Relaxed structures: Hf3S5Te

Sheets with different numbers of layers were taken from layered Hf3S5Te, stacked as in the bulk. Each sheet stands free in vacuum, and its atoms and in-plane lattice relaxed.

A sheet of Hf3S5Te (Cm), 1 layer, relaxed in PBE+D3(BJ) (VASP):
9
Lattice="9.6672 -0.0007 0 -0.6883 3.5831 0 0 0 16.3309" pbc="T T F"
S 8.31 1.596 6.549
S 4.839 2.787 6.487
S 2.043 0.393 6.586
Hf 6.206 1.192 7.947
Hf 2.821 2.4 7.941
Hf 8.93 3.573 7.963
S 4.178 0.803 9.391
S 6.851 3.174 9.389
Te 0.716 1.995 9.908

A sheet of Hf3S5Te (Cm), 2 layers, relaxed in PBE+D3(BJ) (VASP):
18
Lattice="9.6523 -0.0001 0 -0.687 3.5764 0 0 0 22.378" pbc="T T F"
S 2.037 0.391 6.542
S 8.238 1.582 6.502
S 4.827 2.781 6.494
Hf 2.798 2.392 7.917
Hf 8.894 3.563 7.893
Hf 6.176 1.186 7.971
S 4.137 0.795 9.395
S 6.846 3.169 9.392
Te 0.676 1.984 9.821
S 2.088 0.401 12.589
S 4.846 2.785 12.587
S 8.275 1.59 12.654
Hf 0.066 0.013 14.041
Hf 6.168 1.185 13.992
Hf 2.768 2.386 14.038
S 4.116 0.791 15.466
S 0.741 1.996 15.484
Te 6.911 3.182 15.964
